Relaxed structures: WMo3Si8

Biaxial strain was applied to WMo3Si8 in the (001) plane. Positive strain is tensile. Indices refer to the conventional cell of the ordered crystal (C2/m). On the tetragonal axes of the simpler crystal in which Mo and W aren't told apart, (001) is of the type {101}. The atoms and the rest of the lattice relaxed, so that the only stress is the imposed one.

WMo3Si8 (C2/m), -1.6% biaxial strain in the (001) plane, relaxed in r2SCAN (VASP):
{"group": "C2/m", "cell": {"a": 8.313, "b": 3.155, "c": 12.461, "beta": 106.38}, "sites": [["Mo", "2d", 0, 0.5, 0.5], ["Mo", "4i", 0.2497, 0.5, 0.7498], ["Si", "4i", 0.0005, 0, 0.6657], ["Si", "4i", 0.0015, 0.5, 0.1666], ["Si", "4i", 0.2489, 0, 0.5839], ["Si", "4i", 0.2495, 0.5, 0.0841], ["W", "2a", 0, 0, 0]]}

WMo3Si8 (C2/m), -1.6% biaxial strain in the (001) plane, relaxed in PBEsol (VASP):
{"group": "C2/m", "cell": {"a": 8.315, "b": 3.144, "c": 12.444, "beta": 106.55}, "sites": [["Mo", "2d", 0, 0.5, 0.5], ["Mo", "4i", 0.2497, 0.5, 0.7497], ["Si", "4i", 0.0004, 0, 0.6657], ["Si", "4i", 0.0015, 0.5, 0.1669], ["Si", "4i", 0.249, 0, 0.5838], ["Si", "4i", 0.2498, 0.5, 0.0842], ["W", "2a", 0, 0, 0]]}

WMo3Si8 (C2/m), -0.8% biaxial strain in the (001) plane, relaxed in r2SCAN (VASP):
{"group": "C2/m", "cell": {"a": 8.38, "b": 3.18, "c": 12.427, "beta": 106.57}, "sites": [["Mo", "2d", 0, 0.5, 0.5], ["Mo", "4i", 0.2497, 0.5, 0.7498], ["Si", "4i", 0.0008, 0, 0.6658], ["Si", "4i", 0.0018, 0.5, 0.1666], ["Si", "4i", 0.2486, 0, 0.5839], ["Si", "4i", 0.2493, 0.5, 0.084], ["W", "2a", 0, 0, 0]]}

WMo3Si8 (C2/m), -0.8% biaxial strain in the (001) plane, relaxed in PBEsol (VASP):
{"group": "C2/m", "cell": {"a": 8.382, "b": 3.169, "c": 12.408, "beta": 106.76}, "sites": [["Mo", "2d", 0, 0.5, 0.5], ["Mo", "4i", 0.2496, 0.5, 0.7497], ["Si", "4i", 0.0006, 0, 0.6658], ["Si", "4i", 0.0017, 0.5, 0.1669], ["Si", "4i", 0.2487, 0, 0.5838], ["Si", "4i", 0.2495, 0.5, 0.0841], ["W", "2a", 0, 0, 0]]}

WMo3Si8 (C2/m), +0.8% biaxial strain in the (001) plane, relaxed in r2SCAN (VASP):
{"group": "C2/m", "cell": {"a": 8.515, "b": 3.231, "c": 12.367, "beta": 106.96}, "sites": [["Mo", "2d", 0, 0.5, 0.5], ["Mo", "4i", 0.2496, 0.5, 0.7498], ["Si", "4i", 0.0013, 0, 0.6658], ["Si", "4i", 0.0024, 0.5, 0.1666], ["Si", "4i", 0.2481, 0, 0.5838], ["Si", "4i", 0.2487, 0.5, 0.0839], ["W", "2a", 0, 0, 0]]}

WMo3Si8 (C2/m), +0.8% biaxial strain in the (001) plane, relaxed in PBEsol (VASP):
{"group": "C2/m", "cell": {"a": 8.518, "b": 3.22, "c": 12.342, "beta": 107.19}, "sites": [["Mo", "2d", 0, 0.5, 0.5], ["Mo", "4i", 0.2496, 0.5, 0.7497], ["Si", "4i", 0.0011, 0, 0.6658], ["Si", "4i", 0.0022, 0.5, 0.1669], ["Si", "4i", 0.2482, 0, 0.5837], ["Si", "4i", 0.249, 0.5, 0.084], ["W", "2a", 0, 0, 0]]}

WMo3Si8 (C2/m), +1.6% biaxial strain in the (001) plane, relaxed in r2SCAN (VASP):
{"group": "C2/m", "cell": {"a": 8.583, "b": 3.257, "c": 12.34, "beta": 107.15}, "sites": [["Mo", "2d", 0, 0.5, 0.5], ["Mo", "4i", 0.2496, 0.5, 0.7498], ["Si", "4i", 0.0016, 0, 0.6659], ["Si", "4i", 0.0027, 0.5, 0.1667], ["Si", "4i", 0.2478, 0, 0.5838], ["Si", "4i", 0.2484, 0.5, 0.0839], ["W", "2a", 0, 0, 0]]}

WMo3Si8 (C2/m), +1.6% biaxial strain in the (001) plane, relaxed in PBEsol (VASP):
{"group": "C2/m", "cell": {"a": 8.585, "b": 3.246, "c": 12.312, "beta": 107.4}, "sites": [["Mo", "2d", 0, 0.5, 0.5], ["Mo", "4i", 0.2496, 0.5, 0.7497], ["Si", "4i", 0.0014, 0, 0.6658], ["Si", "4i", 0.0025, 0.5, 0.1669], ["Si", "4i", 0.248, 0, 0.5837], ["Si", "4i", 0.2488, 0.5, 0.084], ["W", "2a", 0, 0, 0]]}

WMo3Si8 (C2/m), +1.6% biaxial strain in the (001) plane, other dimensions held, relaxed in r2SCAN (VASP):
{"group": "C2/m", "cell": {"a": 8.583, "b": 3.257, "c": 12.413, "beta": 107.02}, "sites": [["Mo", "2d", 0, 0.5, 0.5], ["Mo", "4i", 0.2497, 0.5, 0.7498], ["Si", "4i", 0.0016, 0, 0.6658], ["Si", "4i", 0.0027, 0.5, 0.1665], ["Si", "4i", 0.2478, 0, 0.5839], ["Si", "4i", 0.2483, 0.5, 0.0839], ["W", "2a", 0, 0, 0]]}

WMo3Si8 (C2/m), +1.6% biaxial strain in the (001) plane, other dimensions held, relaxed in PBEsol (VASP):
{"group": "C2/m", "cell": {"a": 8.585, "b": 3.246, "c": 12.39, "beta": 107.24}, "sites": [["Mo", "2d", 0, 0.5, 0.5], ["Mo", "4i", 0.2496, 0.5, 0.7498], ["Si", "4i", 0.0014, 0, 0.6658], ["Si", "4i", 0.0025, 0.5, 0.1668], ["Si", "4i", 0.248, 0, 0.5838], ["Si", "4i", 0.2487, 0.5, 0.084], ["W", "2a", 0, 0, 0]]}
